Relaxed structures: TiCrO4

Films of TiCrO4 with (100) faces were cut to different thicknesses. Each has the bulk's composition, and bare surfaces. Indices refer to the conventional cell of the ordered crystal (Cmmm). On the tetragonal axes of the simpler crystal in which Ti and Cr aren't told apart, (100) is of the type {110}. The in-plane lattice was held at the bulk's, and all atoms relaxed.

The (100) surface of TiCrO4 (Cmmm), 6.4 Å film, spin-polarized, relaxed in PBEsol (Quantum ESPRESSO):
12
Lattice="2.9038 0 0 0 6.4036 0 0 0 18.7342" pbc="T T F"
O 1.452 0 6.398
Ti 0 0 7.472
O 0 2.008 7.716
O 0 4.395 7.716
Cr 1.452 3.202 8.045
O 1.452 0 8.971
O 1.452 3.202 9.763
Cr 1.452 0 10.689
O 0 1.194 11.018
O 0 5.21 11.018
Ti 0 3.202 11.262
O 1.452 3.202 12.336

The (100) surface of TiCrO4 (Cmmm), 9.6 Å film, spin-polarized, relaxed in PBEsol (Quantum ESPRESSO):
18
Lattice="2.9038 0 0 0 6.4036 0 0 0 21.9208" pbc="T T F"
O 1.452 0 6.56
Ti 0 0 7.651
O 0 2.023 7.677
O 0 4.381 7.677
Cr 1.452 3.202 7.888
O 1.452 0 9.123
O 1.452 3.202 9.681
Cr 1.452 0 10.96
O 0 1.25 10.96
Ti 0 3.202 10.96
O 0 5.154 10.96
O 1.452 3.202 12.24
O 1.452 0 12.798
Cr 1.452 3.202 14.033
O 0 2.023 14.244
O 0 4.381 14.244
Ti 0 0 14.27
O 1.452 0 15.361

The (100) surface of TiCrO4 (Cmmm), 12.7 Å film, spin-polarized, relaxed in PBEsol (Quantum ESPRESSO):
24
Lattice="2.9038 0 0 0 6.4036 0 0 0 25.1074" pbc="T T F"
O 1.452 0 6.415
Ti 0 0 7.499
O 0 2.016 7.682
O 0 4.388 7.682
Cr 1.452 3.202 7.963
O 1.452 0 8.973
O 1.452 3.202 9.709
Cr 1.452 0 10.739
O 0 1.228 10.898
O 0 5.175 10.898
Ti 0 3.202 11.108
O 1.452 3.202 12.281
O 1.452 0 12.827
Ti 0 0 13.999
O 0 1.974 14.209
O 0 4.43 14.209
Cr 1.452 3.202 14.369
O 1.452 0 15.398
O 1.452 3.202 16.134
Cr 1.452 0 17.145
O 0 1.186 17.426
O 0 5.218 17.426
Ti 0 3.202 17.609
O 1.452 3.202 18.693
